Relaxed structures: In2Ga2S3Se

In In2Ga2S3Se, every In atom was replaced by Na, Au or Tl. Each began in the structure of In2Ga2S3Se, and the atoms and the lattice relaxed within its symmetry.

Na2Ga2S3Se (Pm), held on the lattice of In2Ga2S3Se, relaxed in PBE (GPAW):
{"group": "Pm", "cell": {"a": 4.989, "b": 3.883, "c": 10.264, "beta": 90.79}, "sites": [["Ga", "1a", 0.3441, 0, 0.876], ["Ga", "1b", 0.8348, 0.5, 0.6129], ["Na", "1a", 0.7764, 0, 0.1328], ["Na", "1b", 0.3036, 0.5, 0.3908], ["S", "1a", 0.1264, 0, 0.673], ["S", "1a", 0.7345, 0, 0.4382], ["S", "1b", 0.6289, 0.5, 0.815], ["Se", "1b", 0.2513, 0.5, 0.0614]]}
